Relaxed structures: RuAg2Cu3

In RuAg2Cu3, every Ru atom was replaced by Co or Rh. Each began in the structure of RuAg2Cu3, and the atoms and the lattice relaxed within its symmetry.

RuAg2Cu3 (P3m1), spin-polarized, relaxed in r2SCAN (VASP):
{"group": "P3m1", "cell": {"a": 2.707, "c": 13.247}, "sites": [["Ag", "1a", 0, 0, 0.5868], ["Ag", "1c", "2/3", "1/3", 0.0749], ["Cu", "1a", 0, 0, 0.9057], ["Cu", "1c", "2/3", "1/3", 0.4167], ["Cu", "1c", "2/3", "1/3", 0.7575], ["Ru", "1a", 0, 0, 0.2584]]}

CoAg2Cu3 (P3m1), spin-polarized, relaxed in PBEsol (VASP):
{"group": "P3m1", "cell": {"a": 2.656, "c": 12.937}, "sites": [["Ag", "1a", 0, 0, 0.5827], ["Ag", "1c", "2/3", "1/3", 0.0841], ["Co", "1a", 0, 0, 0.2576], ["Cu", "1a", 0, 0, 0.9102], ["Cu", "1c", "2/3", "1/3", 0.4084], ["Cu", "1c", "2/3", "1/3", 0.757]]}

RhAg2Cu3 (P3m1), relaxed in PBEsol (VASP):
{"group": "P3m1", "cell": {"a": 2.688, "c": 13.083}, "sites": [["Ag", "1a", 0, 0, 0.5859], ["Ag", "1c", "2/3", "1/3", 0.0764], ["Cu", "1a", 0, 0, 0.907], ["Cu", "1c", "2/3", "1/3", 0.4162], ["Cu", "1c", "2/3", "1/3", 0.7568], ["Rh", "1a", 0, 0, 0.2578]]}
